Relaxed structures: LiScIrSb

Films of LiScIrSb with (110) faces were cut to different thicknesses. Each has the bulk's composition, and bare surfaces. The in-plane lattice was held at the bulk's, and all atoms relaxed.

LiScIrSb (F-43m), relaxed in PBEsol:
{"group": "F-43m", "cell": {"a": 6.376}, "sites": [["Ir", "4b", 0, 0, 0.5], ["Li", "4a", 0, 0, 0], ["Sb", "4d", 0.25, 0.25, 0.75], ["Sc", "4c", 0.25, 0.25, 0.25]]}

LiScIrSb (F-43m), relaxed in r2SCAN+D3(BJ)-ATM:
{"group": "F-43m", "cell": {"a": 6.392}, "sites": [["Ir", "4b", 0, 0, 0.5], ["Li", "4a", 0, 0, 0], ["Sb", "4d", 0.25, 0.25, 0.75], ["Sc", "4c", 0.25, 0.25, 0.25]]}

The (110) surface of LiScIrSb (F-43m), 4.5 Å film, relaxed in r2SCAN:
8
Lattice="6.4169 0 0 0 4.5375 0 0 0 15.2543" pbc="T T F"
Li 2.35 2.269 4.997
Sb 1.825 0 6.392
Sc 5.147 0 6.691
Ir 0.304 2.269 6.749
Ir 3.512 0 8.505
Sc 1.938 2.269 8.563
Sb 5.034 2.269 8.862
Li 5.558 0 10.257

The (110) surface of LiScIrSb (F-43m), 4.5 Å film, relaxed in PBEsol:
8
Lattice="6.3764 0 0 0 4.5088 0 0 0 15.2543" pbc="T T F"
Li 2.456 2.254 5.11
Sb 1.769 0 6.422
Sc 5.066 0 6.671
Ir 0.274 2.254 6.739
Ir 3.462 0 8.516
Sc 1.877 2.254 8.583
Sb 4.957 2.254 8.833
Li 5.644 0 10.145

The (110) surface of LiScIrSb (F-43m), 4.5 Å film, relaxed in r2SCAN+D3(BJ)-ATM:
8
Lattice="6.3917 0 0 0 4.5196 0 0 0 15.2543" pbc="T T F"
Li 2.376 2.26 5.018
Sb 1.812 0 6.395
Sc 5.106 0 6.681
Ir 0.294 2.26 6.741
Ir 3.49 0 8.513
Sc 1.91 2.26 8.573
Sb 5.007 2.26 8.859
Li 5.571 0 10.236

The (110) surface of LiScIrSb (F-43m), 6.8 Å film, relaxed in r2SCAN:
12
Lattice="6.4169 0 0 0 4.5375 0 0 0 17.5085" pbc="T T F"
Li 2.181 2.269 4.97
Sb 1.8 0 6.383
Sc 4.998 0 6.559
Ir 0.189 2.269 6.785
Li 0.266 0 8.754
Ir 3.473 0 8.754
Sc 1.901 2.269 8.754
Sb 4.899 2.269 8.754
Ir 0.189 2.269 10.723
Sc 4.998 0 10.949
Sb 1.8 0 11.126
Li 2.181 2.269 12.539

The (110) surface of LiScIrSb (F-43m), 6.8 Å film, relaxed in PBEsol:
12
Lattice="6.3764 0 0 0 4.5088 0 0 0 17.5085" pbc="T T F"
Li 2.284 2.254 5.058
Sb 1.766 0 6.412
Sc 4.945 0 6.555
Ir 0.171 2.254 6.778
Li 0.228 0 8.754
Ir 3.424 0 8.754
Sc 1.859 2.254 8.754
Sb 4.853 2.254 8.754
Ir 0.171 2.254 10.731
Sc 4.945 0 10.953
Sb 1.766 0 11.097
Li 2.284 2.254 12.451

The (110) surface of LiScIrSb (F-43m), 6.8 Å film, relaxed in r2SCAN+D3(BJ)-ATM:
12
Lattice="6.3917 0 0 0 4.5196 0 0 0 17.5085" pbc="T T F"
Li 2.211 2.26 4.994
Sb 1.789 0 6.389
Sc 4.97 0 6.556
Ir 0.183 2.26 6.782
Li 0.251 0 8.754
Ir 3.448 0 8.754
Sc 1.882 2.26 8.754
Sb 4.875 2.26 8.754
Ir 0.183 2.26 10.727
Sc 4.97 0 10.953
Sb 1.789 0 11.12
Li 2.211 2.26 12.515

The (110) surface of LiScIrSb (F-43m), 9.0 Å film, relaxed in r2SCAN:
16
Lattice="6.4169 0 0 0 4.5375 0 0 0 19.7628" pbc="T T F"
Li 2.162 2.269 4.969
Sb 1.745 0 6.378
Sc 4.919 0 6.568
Ir 0.127 2.269 6.74
Sc 1.825 2.269 8.649
Li 0.154 0 8.743
Ir 3.419 0 8.835
Sb 4.899 2.269 8.76
Ir 0.211 2.269 10.928
Sb 1.691 0 11.003
Li 3.362 2.269 11.02
Sc 5.033 0 11.114
Ir 3.336 0 13.023
Sc 1.71 2.269 13.194
Sb 4.954 2.269 13.385
Li 5.37 0 14.794

The (110) surface of LiScIrSb (F-43m), 9.0 Å film, relaxed in PBEsol:
16
Lattice="6.3764 0 0 0 4.5088 0 0 0 19.7628" pbc="T T F"
Li 2.266 2.254 5.068
Sb 1.722 0 6.424
Sc 4.877 0 6.572
Ir 0.119 2.254 6.744
Sc 1.788 2.254 8.666
Li 0.135 0 8.755
Ir 3.37 0 8.828
Sb 4.852 2.254 8.762
Ir 0.182 2.254 10.935
Sb 1.664 0 11.001
Li 3.323 2.254 11.008
Sc 4.976 0 11.097
Ir 3.307 0 13.019
Sc 1.689 2.254 13.191
Sb 4.91 2.254 13.338
Li 5.454 0 14.695

The (110) surface of LiScIrSb (F-43m), 9.0 Å film, relaxed in r2SCAN+D3(BJ)-ATM:
16
Lattice="6.3917 0 0 0 4.5196 0 0 0 19.7628" pbc="T T F"
Li 2.191 2.26 5
Sb 1.74 0 6.393
Sc 4.897 0 6.569
Ir 0.124 2.26 6.741
Li 0.145 0 8.75
Sc 1.808 2.26 8.656
Ir 3.396 0 8.838
Sb 4.874 2.26 8.761
Ir 0.2 2.26 10.925
Sb 1.678 0 11.002
Li 3.341 2.26 11.013
Sc 5.004 0 11.107
Ir 3.319 0 13.022
Sc 1.701 2.26 13.194
Sb 4.936 2.26 13.37
Li 5.387 0 14.763

The (110) surface of LiScIrSb (F-43m), 11.3 Å film, relaxed in r2SCAN:
20
Lattice="6.4169 0 0 0 4.5375 0 0 0 22.0171" pbc="T T F"
Li 2.151 2.269 4.962
Sb 1.723 0 6.362
Sc 4.897 0 6.558
Ir 0.105 2.269 6.739
Li 0.159 0 8.725
Sc 1.778 2.269 8.652
Ir 3.368 0 8.797
Sb 4.875 2.269 8.761
Sb 1.697 0 11.009
Sc 4.939 0 11.009
Ir 0.124 2.269 11.009
Li 3.258 2.269 11.009
Ir 3.368 0 13.22
Li 0.159 0 13.293
Sb 4.875 2.269 13.256
Sc 1.778 2.269 13.365
Ir 0.105 2.269 15.279
Sc 4.897 0 15.459
Sb 1.723 0 15.655
Li 2.151 2.269 17.055

The (110) surface of LiScIrSb (F-43m), 11.3 Å film, relaxed in PBEsol:
20
Lattice="6.3764 0 0 0 4.5088 0 0 0 22.0171" pbc="T T F"
Li 2.259 2.254 5.071
Sb 1.699 0 6.411
Sc 4.858 0 6.569
Ir 0.099 2.254 6.749
Li 0.136 0 8.746
Sc 1.746 2.254 8.675
Ir 3.328 0 8.801
Sb 4.83 2.254 8.769
Sb 1.677 0 11.009
Sc 4.894 0 11.009
Ir 0.104 2.254 11.009
Li 3.237 2.254 11.009
Ir 3.328 0 13.216
Sb 4.83 2.254 13.248
Li 0.136 0 13.271
Sc 1.746 2.254 13.343
Ir 0.099 2.254 15.268
Sc 4.858 0 15.448
Sb 1.699 0 15.606
Li 2.259 2.254 16.946

The (110) surface of LiScIrSb (F-43m), 11.3 Å film, relaxed in r2SCAN+D3(BJ)-ATM:
20
Lattice="6.3917 0 0 0 4.5196 0 0 0 22.0171" pbc="T T F"
Li 2.186 2.26 4.998
Sb 1.718 0 6.378
Sc 4.875 0 6.562
Ir 0.102 2.26 6.743
Li 0.149 0 8.735
Sc 1.762 2.26 8.665
Ir 3.346 0 8.804
Sb 4.851 2.26 8.766
Sb 1.686 0 11.009
Sc 4.914 0 11.009
Ir 0.117 2.26 11.009
Li 3.245 2.26 11.009
Ir 3.346 0 13.213
Li 0.149 0 13.282
Sb 4.851 2.26 13.251
Sc 1.762 2.26 13.352
Ir 0.102 2.26 15.274
Sc 4.875 0 15.455
Sb 1.718 0 15.639
Li 2.186 2.26 17.02
